Relaxed structures: HfSiC2

In HfSiC2, every Si atom was replaced by Zr or Mo. Each began in the structure of HfSiC2, and the atoms and the lattice relaxed within its symmetry.

HfZrC2 (R3m), relaxed in PBE (VASP):
{"group": "R3m", "cell": {"a": 3.582, "c": 17.552}, "sites": [["C", "3a", 0, 0, 0.0007], ["C", "3a", 0, 0, 0.4993], ["Hf", "3a", 0, 0, 0.125], ["Zr", "3a", 0, 0, 0.625]]}

HfMoC2 (R3m), relaxed in PBE (VASP):
{"group": "R3m", "cell": {"a": 3.436, "c": 16.744}, "sites": [["C", "3a", 0, 0, 0.5094], ["C", "3a", 0, 0, 0.991], ["Hf", "3a", 0, 0, 0.1237], ["Mo", "3a", 0, 0, 0.626]]}
